Relaxed structures: FePt3

In FePt3, one Pt atom in 24 (site 2 of 2) was replaced by Al, Zn or Ir. All runs used one cell of 32 atoms, in which the atoms and the lattice relaxed.

Al substituting for Pt (site 2 of 2) in FePt3 (P4/mmm), 1 in 24, spin-polarized, relaxed in r2SCAN:
{"group": "I4/mmm", "cell": {"a": 7.826, "c": 15.263}, "sites": [["Al", "2b", 0, 0, 0.5], ["Fe", "8f", 0.25, 0.25, 0.25], ["Fe", "8h", 0.2441, 0.2441, 0], ["Pt", "2a", 0, 0, 0], ["Pt", "4c", 0, 0.5, 0], ["Pt", "4d", 0, 0.5, 0.25], ["Pt", "4e", 0, 0, 0.2517], ["Pt", "16n", 0, 0.247, 0.3795], ["Pt", "16n", 0, 0.2508, 0.1255]]}

Al substituting for Pt (site 2 of 2) in FePt3 (P4/mmm), 1 in 24, spin-polarized, relaxed in PBEsol:
{"group": "I4/mmm", "cell": {"a": 7.753, "c": 15.193}, "sites": [["Al", "2b", 0, 0, 0.5], ["Fe", "8f", 0.25, 0.25, 0.25], ["Fe", "8h", 0.2451, 0.2451, 0], ["Pt", "2a", 0, 0, 0], ["Pt", "4c", 0, 0.5, 0], ["Pt", "4d", 0, 0.5, 0.25], ["Pt", "4e", 0, 0, 0.2513], ["Pt", "16n", 0, 0.2473, 0.3786], ["Pt", "16n", 0, 0.2507, 0.1254]]}

Zn substituting for Pt (site 2 of 2) in FePt3 (P4/mmm), 1 in 24, spin-polarized, relaxed in r2SCAN:
{"group": "I4/mmm", "cell": {"a": 7.818, "c": 15.285}, "sites": [["Fe", "8f", 0.25, 0.25, 0.25], ["Fe", "8h", 0.2468, 0.2468, 0.5], ["Pt", "2b", 0, 0, 0.5], ["Pt", "4c", 0, 0.5, 0], ["Pt", "4d", 0, 0.5, 0.25], ["Pt", "4e", 0, 0, 0.2488], ["Pt", "16n", 0, 0.2478, 0.1221], ["Pt", "16n", 0, 0.2506, 0.3747], ["Zn", "2a", 0, 0, 0]]}

Zn substituting for Pt (site 2 of 2) in FePt3 (P4/mmm), 1 in 24, spin-polarized, relaxed in PBEsol:
{"group": "I4/mmm", "cell": {"a": 7.747, "c": 15.209}, "sites": [["Fe", "8f", 0.25, 0.25, 0.25], ["Fe", "8h", 0.2474, 0.2474, 0], ["Pt", "2a", 0, 0, 0], ["Pt", "4c", 0, 0.5, 0], ["Pt", "4d", 0, 0.5, 0.25], ["Pt", "4e", 0, 0, 0.2509], ["Pt", "16n", 0, 0.248, 0.3772], ["Pt", "16n", 0, 0.2506, 0.1252], ["Zn", "2b", 0, 0, 0.5]]}

Ir substituting for Pt (site 2 of 2) in FePt3 (P4/mmm), 1 in 24, spin-polarized, relaxed in r2SCAN:
{"group": "I4/mmm", "cell": {"a": 7.787, "c": 15.423}, "sites": [["Fe", "8f", 0.25, 0.25, 0.25], ["Fe", "8h", 0.248, 0.248, 0.5], ["Ir", "2b", 0, 0, 0.5], ["Pt", "2a", 0, 0, 0], ["Pt", "4c", 0, 0.5, 0], ["Pt", "4d", 0, 0.5, 0.25], ["Pt", "4e", 0, 0, 0.2498], ["Pt", "16n", 0, 0.2493, 0.3759], ["Pt", "16n", 0, 0.2501, 0.1248]]}

Ir substituting for Pt (site 2 of 2) in FePt3 (P4/mmm), 1 in 24, spin-polarized, relaxed in PBEsol:
{"group": "I4/mmm", "cell": {"a": 7.72, "c": 15.329}, "sites": [["Fe", "8f", 0.25, 0.25, 0.25], ["Fe", "8h", 0.2481, 0.2481, 0], ["Ir", "2a", 0, 0, 0], ["Pt", "2b", 0, 0, 0.5], ["Pt", "4c", 0, 0.5, 0], ["Pt", "4d", 0, 0.5, 0.25], ["Pt", "4e", 0, 0, 0.2502], ["Pt", "16n", 0, 0.2492, 0.1241], ["Pt", "16n", 0, 0.2501, 0.3752]]}
